Relaxed structures: Ti2MoRu

One point defect at a time was put into Ti2MoRu: Ti vacancy; Mo-on-Ti antisite; Ru vacancy. The perfect cell has 32 atoms. Its lattice was held, and the atoms relaxed.

Ti2MoRu (P4/mmm), relaxed in r2SCAN:
{"group": "P4/mmm", "cell": {"a": 3.09, "c": 6.301}, "sites": [["Mo", "1c", 0.5, 0.5, 0], ["Ru", "1d", 0.5, 0.5, 0.5], ["Ti", "2g", 0, 0, 0.257]]}

Ti2MoRu (P4/mmm), relaxed in r2SCAN+rVV10:
{"group": "P4/mmm", "cell": {"a": 3.082, "c": 6.28}, "sites": [["Mo", "1c", 0.5, 0.5, 0], ["Ru", "1d", 0.5, 0.5, 0.5], ["Ti", "2g", 0, 0, 0.2571]]}

A neutral Ti vacancy in Ti2MoRu (P4/mmm), 32-atom cell, relaxed in r2SCAN:
{"group": "I4mm", "cell": {"a": 8.74, "c": 12.601}, "sites": [["Mo", "8d", 0, 0.22, 0.0069], ["Mo", "8d", 0, 0.2588, 0.4989], ["Ru", "8d", 0, 0.2502, 0.7497], ["Ru", "8d", 0, 0.2532, 0.2495], ["Ti", "2a", 0, 0, 0.365], ["Ti", "2a", 0, 0, 0.6151], ["Ti", "2a", 0, 0, 0.8515], ["Ti", "4b", 0, 0.5, 0.1288], ["Ti", "4b", 0, 0.5, 0.3734], ["Ti", "8c", 0.2462, 0.2462, 0.6312], ["Ti", "8c", 0.2481, 0.2481, 0.3727]]}

A neutral Ti vacancy in Ti2MoRu (P4/mmm), 32-atom cell, relaxed in PBEsol:
{"group": "I4mm", "cell": {"a": 8.682, "c": 12.482}, "sites": [["Mo", "8d", 0, 0.2241, 0.0064], ["Mo", "8d", 0, 0.258, 0.4988], ["Ru", "8d", 0, 0.2503, 0.7496], ["Ru", "8d", 0, 0.2522, 0.2496], ["Ti", "2a", 0, 0, 0.3656], ["Ti", "2a", 0, 0, 0.6167], ["Ti", "2a", 0, 0, 0.8544], ["Ti", "4b", 0, 0.5, 0.1282], ["Ti", "4b", 0, 0.5, 0.3734], ["Ti", "8c", 0.2469, 0.2469, 0.6306], ["Ti", "8c", 0.2486, 0.2486, 0.3731]]}

A neutral Ti vacancy in Ti2MoRu (P4/mmm), 32-atom cell, relaxed in r2SCAN+rVV10:
{"group": "I4mm", "cell": {"a": 8.718, "c": 12.561}, "sites": [["Mo", "8d", 0, 0.2201, 0.0071], ["Mo", "8d", 0, 0.259, 0.4989], ["Ru", "8d", 0, 0.2503, 0.7498], ["Ru", "8d", 0, 0.2529, 0.2492], ["Ti", "2a", 0, 0, 0.365], ["Ti", "2a", 0, 0, 0.6152], ["Ti", "2a", 0, 0, 0.8517], ["Ti", "4b", 0, 0.5, 0.1288], ["Ti", "4b", 0, 0.5, 0.3736], ["Ti", "8c", 0.2461, 0.2461, 0.6311], ["Ti", "8c", 0.2482, 0.2482, 0.3727]]}

A neutral Mo-on-Ti antisite in Ti2MoRu (P4/mmm), 32-atom cell, relaxed in r2SCAN:
{"group": "I4mm", "cell": {"a": 8.74, "c": 12.601}, "sites": [["Mo", "2a", 0, 0, 0.1191], ["Mo", "8d", 0, 0.2488, 0.0009], ["Mo", "8d", 0, 0.2502, 0.4998], ["Ru", "8d", 0, 0.249, 0.2493], ["Ru", "8d", 0, 0.2505, 0.7507], ["Ti", "2a", 0, 0, 0.3704], ["Ti", "2a", 0, 0, 0.628], ["Ti", "2a", 0, 0, 0.8703], ["Ti", "4b", 0, 0.5, 0.1293], ["Ti", "4b", 0, 0.5, 0.3727], ["Ti", "8c", 0.2478, 0.2478, 0.6289], ["Ti", "8c", 0.2493, 0.2493, 0.3723]]}

A neutral Mo-on-Ti antisite in Ti2MoRu (P4/mmm), 32-atom cell, relaxed in PBEsol:
{"group": "I4mm", "cell": {"a": 8.682, "c": 12.482}, "sites": [["Mo", "2a", 0, 0, 0.1196], ["Mo", "8d", 0, 0.2494, 0.0006], ["Mo", "8d", 0, 0.2501, 0.4998], ["Ru", "8d", 0, 0.249, 0.2494], ["Ru", "8d", 0, 0.2505, 0.7507], ["Ti", "2a", 0, 0, 0.3711], ["Ti", "2a", 0, 0, 0.6277], ["Ti", "2a", 0, 0, 0.871], ["Ti", "4b", 0, 0.5, 0.1288], ["Ti", "4b", 0, 0.5, 0.373], ["Ti", "8c", 0.2482, 0.2482, 0.6285], ["Ti", "8c", 0.2495, 0.2495, 0.3727]]}

A neutral Mo-on-Ti antisite in Ti2MoRu (P4/mmm), 32-atom cell, relaxed in r2SCAN+rVV10:
{"group": "I4mm", "cell": {"a": 8.718, "c": 12.561}, "sites": [["Mo", "2a", 0, 0, 0.1193], ["Mo", "8d", 0, 0.2491, 0.0008], ["Mo", "8d", 0, 0.2501, 0.4998], ["Ru", "8d", 0, 0.2489, 0.2494], ["Ru", "8d", 0, 0.2505, 0.7507], ["Ti", "2a", 0, 0, 0.3705], ["Ti", "2a", 0, 0, 0.6282], ["Ti", "2a", 0, 0, 0.8705], ["Ti", "4b", 0, 0.5, 0.1292], ["Ti", "4b", 0, 0.5, 0.3726], ["Ti", "8c", 0.2479, 0.2479, 0.6289], ["Ti", "8c", 0.2493, 0.2493, 0.3723]]}

A neutral Ru vacancy in Ti2MoRu (P4/mmm), 32-atom cell, relaxed in r2SCAN:
{"group": "I4/mmm", "cell": {"a": 8.74, "c": 12.601}, "sites": [["Mo", "4d", 0, 0.5, 0.25], ["Mo", "4e", 0, 0, 0.253], ["Mo", "8f", 0.25, 0.25, 0.25], ["Ru", "2b", 0, 0, 0.5], ["Ru", "4c", 0, 0.5, 0], ["Ru", "8h", 0.2488, 0.2488, 0.5], ["Ti", "16n", 0, 0.2476, 0.1201], ["Ti", "16n", 0, 0.2518, 0.3777]]}

A neutral Ru vacancy in Ti2MoRu (P4/mmm), 32-atom cell, relaxed in PBEsol:
{"group": "I4/mmm", "cell": {"a": 8.682, "c": 12.482}, "sites": [["Mo", "4d", 0, 0.5, 0.25], ["Mo", "4e", 0, 0, 0.2527], ["Mo", "8f", 0.25, 0.25, 0.25], ["Ru", "2b", 0, 0, 0.5], ["Ru", "4c", 0, 0.5, 0], ["Ru", "8h", 0.2485, 0.2485, 0.5], ["Ti", "16n", 0, 0.2472, 0.1203], ["Ti", "16n", 0, 0.2516, 0.3773]]}

A neutral Ru vacancy in Ti2MoRu (P4/mmm), 32-atom cell, relaxed in r2SCAN+rVV10:
{"group": "I4/mmm", "cell": {"a": 8.718, "c": 12.561}, "sites": [["Mo", "4d", 0, 0.5, 0.25], ["Mo", "4e", 0, 0, 0.253], ["Mo", "8f", 0.25, 0.25, 0.25], ["Ru", "2b", 0, 0, 0.5], ["Ru", "4c", 0, 0.5, 0], ["Ru", "8h", 0.2488, 0.2488, 0.5], ["Ti", "16n", 0, 0.2472, 0.12], ["Ti", "16n", 0, 0.2519, 0.3777]]}
